Relaxed structures: CaMnO3

Hydrostatic pressure was applied to CaMnO3. The atoms and the lattice relaxed at each pressure.

CaMnO3 (Pm-3m), spin-polarized, unstable to distortion according to a learned potential, relaxed in PBEsol (Quantum ESPRESSO):
{"group": "Pm-3m", "cell": {"a": 3.706}, "sites": [["Ca", "1b", 0.5, 0.5, 0.5], ["Mn", "1a", 0, 0, 0], ["O", "3d", 0, 0, 0.5]]}

CaMnO3 (Pm-3m), at 2.5 GPa, spin-polarized, relaxed in r2SCAN (VASP):
{"group": "Pm-3m", "cell": {"a": 3.713}, "sites": [["Ca", "1b", 0.5, 0.5, 0.5], ["Mn", "1a", 0, 0, 0], ["O", "3d", 0, 0, 0.5]]}

CaMnO3 (Pm-3m), at 5 GPa, spin-polarized, relaxed in r2SCAN (VASP):
{"group": "Pm-3m", "cell": {"a": 3.699}, "sites": [["Ca", "1b", 0.5, 0.5, 0.5], ["Mn", "1a", 0, 0, 0], ["O", "3d", 0, 0, 0.5]]}

CaMnO3 (Pm-3m), at 5 GPa, spin-polarized, relaxed in PBEsol (Quantum ESPRESSO):
{"group": "Pm-3m", "cell": {"a": 3.677}, "sites": [["Ca", "1b", 0.5, 0.5, 0.5], ["Mn", "1a", 0, 0, 0], ["O", "3d", 0, 0, 0.5]]}

CaMnO3 (Pm-3m), at 7.5 GPa, spin-polarized, relaxed in r2SCAN (VASP):
{"group": "Pm-3m", "cell": {"a": 3.685}, "sites": [["Ca", "1b", 0.5, 0.5, 0.5], ["Mn", "1a", 0, 0, 0], ["O", "3d", 0, 0, 0.5]]}

CaMnO3 (Pm-3m), at 7.5 GPa, spin-polarized, relaxed in PBEsol (Quantum ESPRESSO):
{"group": "Pm-3m", "cell": {"a": 3.663}, "sites": [["Ca", "1b", 0.5, 0.5, 0.5], ["Mn", "1a", 0, 0, 0], ["O", "3d", 0, 0, 0.5]]}
